Hexagonal SrCaNI from first principles

This crystal was built from SrCaNI (R-3m; itself a constructed crystal) by relaxing it anew from a structure of space group P63mc.

Method
We optimised the atoms and lattice with plane-wave HSE06 in VASP, keeping the symmetry. For comparison we relaxed it with r2SCAN (VASP) and the machine-learned potential PET-OMat-S.

Computing times, on virtual CPUs of a shared Intel Xeon server
Method | k-points | One run
HSE06 (VASP) | 3×3×1 | 5.2 min on 1 CPU
r2SCAN (VASP) | 7×7×2 | 3.7 min on 1 CPU
r2SCAN+D3(BJ) (VASP) | 7×7×2 | 3.3 min on 2 CPUs
DD-PBE0 (VASP) | 4×4×1 | 2.2 min on 2 CPUs
PET-OMat-S | n/a | under 1 s on 1 CPU
One run is the wall time to compute the 8-atom cell from scratch, at fixed geometry with those k-points, plus any analysis of its bands, orbitals and charges, which differs between methods. One run of DD-PBE0 (VASP) leaves out the run for its permittivity. Semilocal runs correct the energies, forces and stresses of HSE06 (VASP) for a coarse k-mesh, and a single run's time leaves them out.

Spin-orbit coupling is left out of the properties listed below, though the crystal holds I. The formation energy's elemental references include the I2 molecule. The HSE06 k-mesh is coarse, which can put its gap about 0.1 eV off.

Structure
{"space_group": "P63mc (No. 186)", "abc_angstrom": [3.899, 3.899, 15.092], "angles": [90, 90, 120], "sites": [["N", "2a", 0, 0, 0.4112], ["Ca", "2b", 0.3333, 0.6667, 0.3333], ["Sr", "2b", 0.6667, 0.3333, 0.4997], ["I", "2b", 0.6667, 0.3333, 0.1722]]}

Sr has 3 I at 3.44 and 3 N at 2.62 Å; Ca has 3 I at 3.31 and 3 N at 2.54 Å.

Properties
Property | HSE06 | r2SCAN | PET-OMat-S
Band gap (eV) | 3.09 | 2.53 | n/a
Formation energy (eV/atom) | −1.218 | −1.406 | −1.203
Volume per atom (Å³) | 24.84 | 24.93 | 25.25
Bulk modulus (GPa) | 49 | 50 | 45
Harmonic-mean electron mass (m_e) | n/a | 0.676 | n/a
Shear modulus (GPa) | 30 | 31 | 28

In HSE06 the valence edge is mainly N p. BEEF-vdW in the program VASP disagrees on the harmonic-mean electron mass, giving 0.266 m_e. LDA in the program Quantum ESPRESSO disagrees on the volume per atom, giving 23.03 Å³.

Stability
At 0 K, PBEsol in the program VASP finds no imaginary vibration at the zone centre.